Relaxed structures: HfSeTe

In HfSeTe, one Se atom in 9 was replaced by P, As or Br. All runs used one cell of 27 atoms, in which the atoms and the lattice relaxed.

P substituting for Se in HfSeTe (P3m1), 1 in 9, relaxed in PBE+D3(BJ) (VASP):
{"group": "R3m", "cell": {"a": 11.347, "c": 19.099}, "sites": [["Hf", "9b", 0.2143, 0.1072, 0.213], ["Hf", "9b", 0.2216, 0.1108, 0.8832], ["Hf", "9b", 0.2217, 0.4434, 0.2153], ["P", "3a", 0, 0, 0.1412], ["Se", "3a", 0, 0, 0.4704], ["Se", "3a", 0, 0, 0.8039], ["Se", "18c", 0.0002, 0.3342, 0.137], ["Te", "9b", 0.1093, 0.5547, 0.6475], ["Te", "9b", 0.1104, 0.5552, 0.9809], ["Te", "9b", 0.111, 0.2219, 0.6475]]}

As substituting for Se in HfSeTe (P3m1), 1 in 9, relaxed in PBE+D3(BJ) (VASP):
{"group": "R3m", "cell": {"a": 11.358, "c": 19.096}, "sites": [["As", "3a", 0, 0, 0.801], ["Hf", "9b", 0.2172, 0.1086, 0.8801], ["Hf", "9b", 0.2216, 0.1108, 0.5502], ["Hf", "9b", 0.2218, 0.4435, 0.8824], ["Se", "3a", 0, 0, 0.1374], ["Se", "3a", 0, 0, 0.471], ["Se", "18c", 0.0004, 0.3349, 0.8039], ["Te", "9b", 0.1094, 0.5547, 0.3145], ["Te", "9b", 0.111, 0.2219, 0.3145], ["Te", "9b", 0.111, 0.5555, 0.6474]]}

Br substituting for Se in HfSeTe (P3m1), 1 in 9, relaxed in PBE+D3(BJ) (VASP):
{"group": "R3m", "cell": {"a": 11.392, "c": 19.18}, "sites": [["Br", "3a", 0, 0, 0.8031], ["Hf", "9b", 0.217, 0.434, 0.5531], ["Hf", "9b", 0.2218, 0.4437, 0.2142], ["Hf", "9b", 0.2219, 0.1109, 0.2163], ["Se", "3a", 0, 0, 0.1373], ["Se", "3a", 0, 0, 0.4692], ["Se", "18c", 0.0017, 0.3348, 0.4701], ["Te", "9b", 0.1092, 0.2183, 0.647], ["Te", "9b", 0.1103, 0.5552, 0.9796], ["Te", "9b", 0.1106, 0.2211, 0.9796]]}
